Relaxed structures: In2AsSb

One point defect at a time was put into In2AsSb: In-on-As antisite (site 1 of 2); In vacancy (next to 3 As and 1 Sb); As-on-Sb antisite (site 2 of 2). The perfect cell has 32 atoms. Its lattice was held, and the atoms relaxed.

In2AsSb (R3m), relaxed in PBEsol (VASP):
{"group": "R3m", "cell": {"a": 4.463, "c": 43.704}, "sites": [["As", "3a", 0, 0, 0.5605], ["As", "3a", 0, 0, 0.8151], ["In", "3a", 0, 0, 0.0002], ["In", "3a", 0, 0, 0.2452], ["In", "3a", 0, 0, 0.4999], ["In", "3a", 0, 0, 0.7549], ["Sb", "3a", 0, 0, 0.0644], ["Sb", "3a", 0, 0, 0.3099]]}

A neutral In-on-As antisite (site 1 of 2) in In2AsSb (R3m), 32-atom cell, spin-polarized, relaxed in PBEsol (VASP):
{"group": "R3m", "cell": {"a": 8.925, "c": 43.704}, "sites": [["As", "3a", 0, 0, 0.5607], ["As", "9b", 0.1674, 0.3347, 0.1481], ["As", "9b", 0.1686, 0.3372, 0.8948], ["In", "3a", 0, 0, 0.0003], ["In", "3a", 0, 0, 0.2469], ["In", "3a", 0, 0, 0.5003], ["In", "3a", 0, 0, 0.7526], ["In", "3a", 0, 0, 0.8144], ["In", "9b", 0.0004, 0.5002, 0.9995], ["In", "9b", 0.1669, 0.3338, 0.5786], ["In", "9b", 0.1671, 0.3342, 0.0878], ["In", "9b", 0.1722, 0.3445, 0.8346], ["Sb", "3a", 0, 0, 0.0646], ["Sb", "3a", 0, 0, 0.3104], ["Sb", "9b", 0.0017, 0.5008, 0.0633], ["Sb", "9b", 0.167, 0.3339, 0.6432]]}

A neutral In vacancy (next to 3 As and 1 Sb) in In2AsSb (R3m), 32-atom cell, relaxed in PBEsol (VASP):
{"group": "R3m", "cell": {"a": 8.925, "c": 43.704}, "sites": [["As", "3a", 0, 0, 0.5633], ["As", "3a", 0, 0, 0.8159], ["As", "9b", 0, 0.5, 0.8167], ["As", "9b", 0.1775, 0.3551, 0.898], ["In", "3a", 0, 0, 0.5027], ["In", "3a", 0, 0, 0.7545], ["In", "3a", 0, 0, 0.9996], ["In", "9b", 0.0303, 0.5151, 0.997], ["In", "9b", 0.1671, 0.3343, 0.0897], ["In", "9b", 0.1672, 0.3344, 0.837], ["In", "9b", 0.1733, 0.3467, 0.5774], ["Sb", "3a", 0, 0, 0.0645], ["Sb", "3a", 0, 0, 0.2901], ["Sb", "9b", 0.0044, 0.5022, 0.3097], ["Sb", "9b", 0.0049, 0.5024, 0.0625]]}

A neutral As-on-Sb antisite (site 2 of 2) in In2AsSb (R3m), 32-atom cell, relaxed in PBEsol (VASP):
{"group": "R3m", "cell": {"a": 8.925, "c": 43.704}, "sites": [["As", "3a", 0, 0, 0.31], ["As", "3a", 0, 0, 0.5607], ["As", "3a", 0, 0, 0.8145], ["As", "9b", 0.1668, 0.3336, 0.1485], ["As", "9b", 0.1676, 0.3353, 0.8944], ["In", "3a", 0, 0, 0.0001], ["In", "3a", 0, 0, 0.2481], ["In", "3a", 0, 0, 0.5002], ["In", "3a", 0, 0, 0.7534], ["In", "9b", 0.0136, 0.5068, 0.9989], ["In", "9b", 0.1669, 0.3337, 0.0881], ["In", "9b", 0.1669, 0.3337, 0.8335], ["In", "9b", 0.1671, 0.3342, 0.5789], ["Sb", "3a", 0, 0, 0.0645], ["Sb", "9b", 0.0008, 0.5004, 0.3102], ["Sb", "9b", 0.0026, 0.5013, 0.0636]]}
